Relaxed structures: SnSi2Ge3

Films of SnSi2Ge3 with (010) faces were cut to different thicknesses. Hydrogen caps every broken bond. Indices refer to the conventional cell of the ordered crystal (Cm). The in-plane lattice was held at the bulk's, and all atoms relaxed.

SnSi2Ge3 (Cm), relaxed in PBEsol (GPAW):
{"group": "Cm", "cell": {"a": 13.424, "b": 4.054, "c": 5.736, "beta": 115.12}, "sites": [["Ge", "2a", 0.1689, 0.5, 0.1972], ["Ge", "2a", 0.3423, 0, 0.823], ["Ge", "2a", 0.4973, 0, 0.2541], ["Si", "2a", 0.3375, 0.5, 0.5837], ["Si", "2a", 0.4892, 0.5, 0.4807], ["Sn", "2a", 0.1648, 0, 0.9113]]}

The (010) surface of SnSi2Ge3 (Cm), 4.0 Å film, hydrogen-capped, relaxed in PBEsol (GPAW):
24
Lattice="12.1541 -0.0017 0 -0.0164 5.7358 0 0 0 17.7544" pbc="T T F"
H 4.068 2.32 6.251
H 1.744 4.787 6.561
H 12.145 2.364 6.692
H 6.335 4.827 6.661
H 10.092 4.968 6.734
H 8.088 2.329 6.793
Sn 4.075 1.386 7.702
Ge 1.884 5.682 7.832
Si 6.214 5.723 7.868
Ge 10.1 0.135 8.011
Si 8.083 1.415 7.994
Ge 12.145 1.454 7.962
Ge 4.014 3.003 9.743
Si 1.998 4.284 9.761
Ge 6.06 4.323 9.793
Ge 7.97 2.813 9.922
Si 0.145 2.856 9.887
Sn 10.144 4.253 10.053
H 4.023 2.101 11.02
H 2.003 5.197 10.961
H 0.266 1.96 11.094
H 6.06 5.233 11.063
H 7.829 1.918 11.194
H 10.137 5.187 11.503

The (010) surface of SnSi2Ge3 (Cm), 6.1 Å film, hydrogen-capped, relaxed in PBEsol (GPAW):
30
Lattice="12.1541 -0.0017 0 -0.0164 5.7358 0 0 0 19.7777" pbc="T T F"
H 4.046 2.316 6.355
H 10.112 5.07 6.513
H 7.954 2.33 6.728
H 0.148 2.375 6.681
H 1.825 4.734 6.682
H 6.235 4.78 6.725
Ge 10.099 0.171 7.834
Sn 4.074 1.395 7.817
Si 8.056 1.41 7.92
Ge 0.017 1.455 7.939
Ge 1.901 5.659 7.942
Si 6.197 5.698 7.923
Si 0.105 2.837 9.889
Ge 7.999 2.769 9.889
Ge 4.023 3.002 9.889
Si 1.973 4.268 9.889
Ge 6.096 4.33 9.889
Sn 10.131 4.296 9.889
Ge 0.017 1.455 11.839
Ge 1.901 5.659 11.836
Ge 10.099 0.171 11.944
Si 8.056 1.41 11.857
Si 6.197 5.698 11.855
Sn 4.074 1.395 11.961
H 7.954 2.33 13.05
H 0.148 2.375 13.097
H 1.825 4.734 13.096
H 6.235 4.78 13.053
H 10.112 5.07 13.265
H 4.046 2.316 13.423

The (010) surface of SnSi2Ge3 (Cm), 8.1 Å film, hydrogen-capped, relaxed in PBEsol (GPAW):
36
Lattice="12.1541 -0.0017 0 -0.0164 5.7358 0 0 0 21.801" pbc="T T F"
H 4.056 2.246 6.277
H 10.101 5.101 6.495
H 0.14 2.4 6.709
H 1.791 4.728 6.686
H 6.277 4.772 6.746
H 7.954 2.358 6.774
Ge 10.096 0.177 7.832
Sn 4.076 1.377 7.772
Ge 1.889 5.66 7.94
Si 6.211 5.697 7.938
Si 8.057 1.42 7.954
Ge 0.013 1.461 7.956
Ge 4.02 3.009 9.824
Si 0.106 2.83 9.916
Ge 8.002 2.766 9.937
Si 1.971 4.268 9.887
Ge 6.094 4.33 9.907
Sn 10.135 4.298 9.886
Sn 4.067 1.431 11.915
Si 8.056 1.4 11.914
Ge 0.026 1.463 11.894
Ge 1.917 5.635 11.864
Si 6.175 5.697 11.885
Ge 10.105 0.14 11.977
Si 1.972 4.289 13.847
Ge 6.081 4.328 13.845
Si 0.142 2.83 13.863
Ge 7.974 2.791 13.861
Ge 4.011 3.046 13.969
Sn 10.145 4.244 14.029
H 1.868 5.226 15.027
H 0.208 1.905 15.055
H 7.876 1.859 15.115
H 6.209 5.267 15.092
H 4.032 2.234 15.306
H 10.125 5.113 15.524
